Relaxed structures: W2MoGe3Si3

In W2MoGe3Si3, every Ge atom was replaced by C, Ti, V or Pd. Each began in the structure of W2MoGe3Si3, and the atoms and the lattice relaxed within its symmetry.

W2MoC3Si3 (I4mm), unstable to distortion according to a learned potential, relaxed in PBEsol (Quantum ESPRESSO):
{"group": "I4mm", "cell": {"a": 3.059, "c": 21.75}, "sites": [["C", "2a", 0, 0, 0.1259], ["C", "2a", 0, 0, 0.4373], ["C", "2a", 0, 0, 0.5027], ["Mo", "2a", 0, 0, 0.6557], ["Si", "2a", 0, 0, 0.2184], ["Si", "2a", 0, 0, 0.777], ["Si", "2a", 0, 0, 0.9072], ["W", "2a", 0, 0, 0.0348], ["W", "2a", 0, 0, 0.341]]}

W2MoTi3Si3 (I4mm), relaxed in PBEsol (Quantum ESPRESSO):
{"group": "I4mm", "cell": {"a": 3.217, "c": 25.478}, "sites": [["Mo", "2a", 0, 0, 0.6782], ["Si", "2a", 0, 0, 0.2258], ["Si", "2a", 0, 0, 0.7787], ["Si", "2a", 0, 0, 0.8832], ["Ti", "2a", 0, 0, 0.1197], ["Ti", "2a", 0, 0, 0.4386], ["Ti", "2a", 0, 0, 0.5516], ["W", "2a", 0, 0, 0.3305], ["W", "2a", 0, 0, 0.9937]]}

W2MoV3Si3 (I4mm), relaxed in PBEsol (Quantum ESPRESSO):
{"group": "I4mm", "cell": {"a": 3.146, "c": 24.817}, "sites": [["Mo", "2a", 0, 0, 0.673], ["Si", "2a", 0, 0, 0.2228], ["Si", "2a", 0, 0, 0.7779], ["Si", "2a", 0, 0, 0.8879], ["V", "2a", 0, 0, 0.1134], ["V", "2a", 0, 0, 0.4407], ["V", "2a", 0, 0, 0.5561], ["W", "2a", 0, 0, 0.3322], ["W", "2a", 0, 0, 0.9959]]}

W2MoPd3Si3 (I4mm), unstable to distortion according to a learned potential, relaxed in PBEsol (Quantum ESPRESSO):
{"group": "I4mm", "cell": {"a": 3.206, "c": 24.945}, "sites": [["Mo", "2a", 0, 0, 0.6751], ["Pd", "2a", 0, 0, 0.1126], ["Pd", "2a", 0, 0, 0.442], ["Pd", "2a", 0, 0, 0.5541], ["Si", "2a", 0, 0, 0.2241], ["Si", "2a", 0, 0, 0.7774], ["Si", "2a", 0, 0, 0.8848], ["W", "2a", 0, 0, 0.0007], ["W", "2a", 0, 0, 0.3293]]}

W2MoPd3Si3 (I4mm), held on the lattice of W2MoGe3Si3, relaxed in r2SCAN (VASP):
{"group": "I4mm", "cell": {"a": 3.267, "c": 24.011}, "sites": [["Mo", "2a", 0, 0, 0.6743], ["Pd", "2a", 0, 0, 0.1119], ["Pd", "2a", 0, 0, 0.4431], ["Pd", "2a", 0, 0, 0.5538], ["Si", "2a", 0, 0, 0.2237], ["Si", "2a", 0, 0, 0.778], ["Si", "2a", 0, 0, 0.8857], ["W", "2a", 0, 0, 0.3304], ["W", "2a", 0, 0, 0.9989]]}

W2MoPd3Si3 (I4mm), held on the lattice of W2MoGe3Si3, relaxed in PBEsol (Quantum ESPRESSO):
{"group": "I4mm", "cell": {"a": 3.249, "c": 24.004}, "sites": [["Mo", "2a", 0, 0, 0.6737], ["Pd", "2a", 0, 0, 0.1119], ["Pd", "2a", 0, 0, 0.4433], ["Pd", "2a", 0, 0, 0.554], ["Si", "2a", 0, 0, 0.2233], ["Si", "2a", 0, 0, 0.7777], ["Si", "2a", 0, 0, 0.8863], ["W", "2a", 0, 0, 0.3304], ["W", "2a", 0, 0, 0.9995]]}
